Orthorhombic Mn2CrAs2O9 from first principles

The starting structure is that of Zn2VP2O9 (I4cm), with Zn replaced by Mn, P replaced by As, and V replaced by Cr.

Method
VASP relaxed the atoms and the lattice in PBE+U, with PBE PAW potentials (O, Cr_pv, Mn_pv, As), a 520 eV cutoff, Gaussian smearing of 0.05 eV, U = 3.7 eV on Cr d, U = 3.9 eV on Mn d and 4×4×4 k-points along the computed cell's own vectors. r2SCAN was run once at that geometry, with no U, from the same starting spins. Its potential for Cr has the 3p shell in the core. The spins are collinear and spin–orbit coupling is left out, so no moment has an orbital part. An atom's moment is the part within a sphere round it, so the atoms' moments needn't add up to the cell's. In a test, such moments on V to Ni lay typically 0.2 to 0.4 μB from measured ordered moments. In a test, a search of spin orders like the one below ended with antiparallel spins for three in four known antiferromagnets, and with parallel ones for seven in eight ferromagnets.

Computing times, on virtual CPUs of a shared server
Method | k-points | Work | Runs | Total CPU time
PBE+U (VASP) | 4×4×4 | 1 cell of 28 atoms, relaxed | 8 | 14 h
r2SCAN (VASP) | 4×4×4 | 1 cell of 28 atoms, fixed geometry | 1 | 4.7 h
A total includes any relaxation, mostly from another method's geometry, and further runs for band edges, spin states, other properties or references, whose cells and meshes can differ.

The PBE+U formation energy is against the pure elements, each relaxed by the same method but with no U on Cr or Mn. It includes the fitted corrections of Wang et al. (2021) that the Materials Project uses: −0.687 eV for each O, −1.999 eV for each Cr and −1.668 eV for each Mn. In a test on known compounds, such values lay typically 0.05 eV per atom from measured enthalpies, and over 0.18 in one case of ten. It doesn't show whether the crystal is stable against other compounds.

Results
Property | Method and value
Net spin moment of the 28-atom cell | PBE+U gives 0.00 μB, r2SCAN gives 0.00 μB
Formation energy | PBE+U gives −1.831 eV/atom
Volume | PBE+U gives 15.69 Å³ per atom

In PBE+U the state given has antiparallel spins that cancel, and a gap at the computed k-points. Its spins started with sizes of 4 μB on Cr and 5 μB on Mn. The crystal was first relaxed from a start with parallel spins, and two other patterns of signs were then tried at that geometry. The lower lay 48 meV per atom of Cr or Mn below the first state, so it was relaxed in its turn and is the one given. The first had antiparallel spins that don't cancel, with a net moment of 24.00 μB for this cell. An order that wasn't tried may lie lower. The relaxation kept the symmetry of the atoms and their starting spins. Any distortions of under 0.02 Å were then averaged out. The crystal started in the space group I4cm and ended in Iba2. That change may belong to this one state at 0 K, and need not be seen in a sample.

Structure
The crystal is orthorhombic (Iba2). Its 28-atom cell in POSCAR format:
Mn2CrAs2O9
1.0
-4.6325 4.6371 5.1133
4.6325 -4.6371 5.1134
4.6325 4.6371 -5.1134
O Cr Mn As
18 2 4 4
Direct
0.0499 0.0499 0
0.6613 0.1618 0.2947
0.7275 0.6745 0.6948
0.5144 0.4667 0.2913
0.4796 0.1745 0.9469
0.5499 0.5499 0
0.1754 0.2231 0.7087
0.6716 0.8881 0.4866
0.1613 0.8666 0.4995
0.9796 0.0327 0.3052
0.9015 0.3881 0.2165
0.0144 0.7231 0.0478
0.2275 0.5327 0.0531
0.8671 0.3666 0.7053
0.6754 0.9667 0.9522
0.3671 0.6618 0.5005
0.4015 0.185 0.5134
0.1716 0.685 0.7835
0.3892 0.3892 0
0.8892 0.8892 0
0.8531 0.1086 0.5005
0.1081 0.6086 0.2555
0.3531 0.8526 0.7445
0.6081 0.3526 0.4995
0.0766 0.5812 0.8839
0.5766 0.6927 0.4954
0.1973 0.0812 0.5046
0.6973 0.1927 0.1161

Spin moments in μB, in the same order of atoms:
PBE+U: 0.19 0.00 0.00 −0.03 −0.01 −0.19 −0.01 0.01 0.00 0.01 0.02 0.03 0.00 0.00 0.01 0.00 −0.02 −0.01 2.19 −2.19 4.61 4.61 −4.61 −4.61 −0.01 0.01 −0.01 0.01
r2SCAN: 0.14 0.01 −0.01 −0.03 −0.01 −0.14 0.00 0.02 −0.01 0.01 0.03 0.03 0.01 −0.01 0.00 0.01 −0.03 −0.02 2.07 −2.07 4.52 4.52 −4.52 −4.52 −0.01 0.01 −0.01 0.01